Relaxed structures: SrRu2O6

In SrRu2O6, a fraction x of the Ru atoms was replaced by Os. Every composition used one cell of 9 atoms with 2 of these sites, and the atoms and the lattice relaxed.

SrRu2O6 (P-31m), relaxed in revTPSS (VASP):
{"group": "P-31m", "cell": {"a": 5.269, "c": 5.18}, "sites": [["O", "6k", 0, 0.3829, 0.3004], ["Ru", "2d", "1/3", "2/3", 0.5], ["Sr", "1a", 0, 0, 0]]}

SrOsRuO6 (P312), relaxed in PBEsol (VASP):
{"group": "P312", "cell": {"a": 5.277, "c": 5.108}, "sites": [["O", "6l", 0.004, 0.3827, 0.2993], ["Os", "1d", "1/3", "2/3", 0.5], ["Ru", "1f", "2/3", "1/3", 0.5], ["Sr", "1a", 0, 0, 0]]}

SrOsRuO6 (P312), relaxed in SOGGA11 (VASP):
{"group": "P312", "cell": {"a": 5.312, "c": 5.462}, "sites": [["O", "6l", 0.0018, 0.3833, 0.3115], ["Os", "1d", "1/3", "2/3", 0.5], ["Ru", "1f", "2/3", "1/3", 0.5], ["Sr", "1a", 0, 0, 0]]}

SrOsRuO6 (P312), relaxed in LDA (our DFT code):
{"group": "P312", "cell": {"a": 5.235, "c": 4.975}, "sites": [["O", "6l", 0.0058, 0.3841, 0.2968], ["Os", "1d", "1/3", "2/3", 0.5], ["Ru", "1f", "2/3", "1/3", 0.5], ["Sr", "1a", 0, 0, 0]]}

SrOsRuO6 (P312), relaxed in revTPSS (VASP):
{"group": "P312", "cell": {"a": 5.297, "c": 5.208}, "sites": [["O", "6l", 0.0053, 0.3826, 0.3008], ["Os", "1d", "1/3", "2/3", 0.5], ["Ru", "1f", "2/3", "1/3", 0.5], ["Sr", "1a", 0, 0, 0]]}

SrOsRuO6 (P312), relaxed in HISS (our DFT code):
{"group": "P312", "cell": {"a": 5.245, "c": 5.145}, "sites": [["O", "6l", 0.0185, 0.3912, 0.3039], ["Os", "1d", "1/3", "2/3", 0.5], ["Ru", "1f", "2/3", "1/3", 0.5], ["Sr", "1a", 0, 0, 0]]}

SrOs2O6 (P-31m), relaxed in PBEsol (VASP):
{"group": "P-31m", "cell": {"a": 5.314, "c": 5.106}, "sites": [["O", "6k", 0, 0.3797, 0.299], ["Os", "2d", "1/3", "2/3", 0.5], ["Sr", "1a", 0, 0, 0]]}

SrOs2O6 (P-31m), relaxed in SOGGA11 (VASP):
{"group": "P-31m", "cell": {"a": 5.36, "c": 5.465}, "sites": [["O", "6k", 0, 0.3809, 0.3106], ["Os", "2d", "1/3", "2/3", 0.5], ["Sr", "1a", 0, 0, 0]]}

SrOs2O6 (P-31m), relaxed in LDA (our DFT code):
{"group": "P-31m", "cell": {"a": 5.266, "c": 4.97}, "sites": [["O", "6k", 0, 0.3802, 0.2971], ["Os", "2d", "1/3", "2/3", 0.5], ["Sr", "1a", 0, 0, 0]]}

SrOs2O6 (P-31m), relaxed in revTPSS (VASP):
{"group": "P-31m", "cell": {"a": 5.331, "c": 5.205}, "sites": [["O", "6k", 0, 0.379, 0.3006], ["Os", "2d", "1/3", "2/3", 0.5], ["Sr", "1a", 0, 0, 0]]}

SrOs2O6 (P-31m), relaxed in HSE06 (VASP):
{"group": "P-31m", "cell": {"a": 5.306, "c": 5.173}, "sites": [["O", "6k", 0, 0.3809, 0.303], ["Os", "2d", "1/3", "2/3", 0.5], ["Sr", "1a", 0, 0, 0]]}

SrOs2O6 (P-31m), relaxed in HISS (our DFT code):
{"group": "P-31m", "cell": {"a": 5.271, "c": 5.125}, "sites": [["O", "6k", 0, 0.3829, 0.305], ["Os", "2d", "1/3", "2/3", 0.5], ["Sr", "1a", 0, 0, 0]]}
